Relaxed structures: Al4P3As

In Al4P3As, a fraction x of the P atoms was replaced by N. Every composition used one cell of 8 atoms with 3 of these sites, and the atoms and the lattice relaxed.

Al4P2NAs (Pm), relaxed in PBEsol (VASP):
{"group": "Pm", "cell": {"a": 6.404, "b": 3.697, "c": 6.437, "beta": 108.97}, "sites": [["Al", "1a", 0.5132, 0, 0.5516], ["Al", "1a", 0.9539, 0, 0.9817], ["Al", "1b", 0.0072, 0.5, 0.5051], ["Al", "1b", 0.5229, 0.5, 0.9683], ["As", "1b", 0.619, 0.5, 0.3703], ["N", "1a", 0.6265, 0, 0.8732], ["P", "1a", 0.13, 0, 0.3686], ["P", "1b", 0.1273, 0.5, 0.8811]]}

Al4PN2As (Amm2), relaxed in PBE (GPAW):
{"group": "Amm2", "cell": {"a": 3.495, "b": 7.109, "c": 10.023}, "sites": [["Al", "2a", 0, 0, 0.4648], ["Al", "2a", 0, 0, 0.9728], ["Al", "4e", 0.5, 0.2433, 0.2794], ["As", "2b", 0.5, 0, 0.628], ["N", "4d", 0, 0.2491, 0.3753], ["P", "2b", 0.5, 0, 0.125]]}

Al4N3As (Amm2), relaxed in PBE (GPAW):
{"group": "Amm2", "cell": {"a": 3.275, "b": 6.808, "c": 9.578}, "sites": [["Al", "2a", 0, 0, 0.0005], ["Al", "2a", 0, 0, 0.4635], ["Al", "4e", 0.5, 0.217, 0.2648], ["As", "2b", 0.5, 0, 0.6331], ["N", "2b", 0.5, 0, 0.1258], ["N", "4d", 0, 0.2487, 0.3738]]}

Al4N3As (Amm2), relaxed in PBEsol (VASP):
{"group": "Amm2", "cell": {"a": 3.244, "b": 6.755, "c": 9.494}, "sites": [["Al", "2a", 0, 0, 0.4631], ["Al", "2a", 0, 0, 0], ["Al", "4e", 0.5, 0.2165, 0.2649], ["As", "2b", 0.5, 0, 0.6336], ["N", "2b", 0.5, 0, 0.1258], ["N", "4d", 0, 0.2492, 0.3739]]}
